Relaxed structures: SrTiO3

In strained SrTiO3, one O atom in 18 (site 2 of 2) was replaced by N, F or Cl. All runs used one cell of 30 atoms, in which the atoms and the lattice normal to the strained plane relaxed.

N substituting for O (site 2 of 2) in SrTiO3 (P4/mmm), under +1.5% of biaxial strain in the (001) plane, 1 in 18, spin-polarized, relaxed in PBEsol:
{"group": "C2/m", "cell": {"a": 11.09, "b": 7.909, "c": 8.698, "beta": 107.47}, "sites": [["N", "2b", 0, 0.5, 0], ["O", "2a", 0, 0, 0], ["O", "4f", 0.25, 0.25, 0.5], ["O", "4i", 0.0853, 0, 0.3325], ["O", "4i", 0.0857, 0.5, 0.322], ["O", "4i", 0.1605, 0.5, 0.655], ["O", "4i", 0.1647, 0, 0.6649], ["O", "4i", 0.2482, 0.5, 0.9983], ["O", "8j", 0.0865, 0.2472, 0.8287], ["Sr", "4h", 0, 0.25, 0.5], ["Sr", "8j", 0.1674, 0.248, 0.1671], ["Ti", "4i", 0.0828, 0.5, 0.8326], ["Ti", "4i", 0.0838, 0, 0.8318], ["Ti", "4i", 0.2481, 0, 0.499]]}

F substituting for O (site 2 of 2) in SrTiO3 (P4/mmm), under +1.5% of biaxial strain in the (001) plane, 1 in 18, relaxed in PBEsol:
{"group": "C2/m", "cell": {"a": 11.091, "b": 7.909, "c": 8.719, "beta": 107.55}, "sites": [["F", "2b", 0, 0.5, 0], ["O", "2a", 0, 0, 0], ["O", "4f", 0.25, 0.25, 0.5], ["O", "4i", 0.0842, 0.5, 0.327], ["O", "4i", 0.0844, 0, 0.3325], ["O", "4i", 0.1642, 0, 0.6668], ["O", "4i", 0.1647, 0.5, 0.6623], ["O", "4i", 0.2478, 0.5, 0.9991], ["O", "8j", 0.0824, 0.2521, 0.8354], ["Sr", "4h", 0, 0.2458, 0.5], ["Sr", "8j", 0.1669, 0.2482, 0.1686], ["Ti", "4i", 0.0829, 0, 0.8354], ["Ti", "4i", 0.0887, 0.5, 0.8208], ["Ti", "4i", 0.2475, 0, 0.5054]]}

Cl substituting for O (site 2 of 2) in SrTiO3 (P4/mmm), under +1.5% of biaxial strain in the (001) plane, 1 in 18, relaxed in PBEsol:
{"group": "C2/m", "cell": {"a": 11.269, "b": 7.909, "c": 8.964, "beta": 109.25}, "sites": [["Cl", "2b", 0, 0.5, 0], ["O", "2a", 0, 0, 0], ["O", "4f", 0.25, 0.25, 0.5], ["O", "4i", 0.0756, 0.5, 0.3436], ["O", "4i", 0.08, 0, 0.3404], ["O", "4i", 0.1773, 0.5, 0.661], ["O", "4i", 0.1787, 0, 0.678], ["O", "4i", 0.2446, 0, 0.0144], ["O", "8j", 0.0891, 0.2502, 0.8213], ["Sr", "4h", 0, 0.2405, 0.5], ["Sr", "8j", 0.1686, 0.2371, 0.1796], ["Ti", "4i", 0.0893, 0, 0.8399], ["Ti", "4i", 0.0951, 0.5, 0.8027], ["Ti", "4i", 0.2471, 0, 0.5108]]}
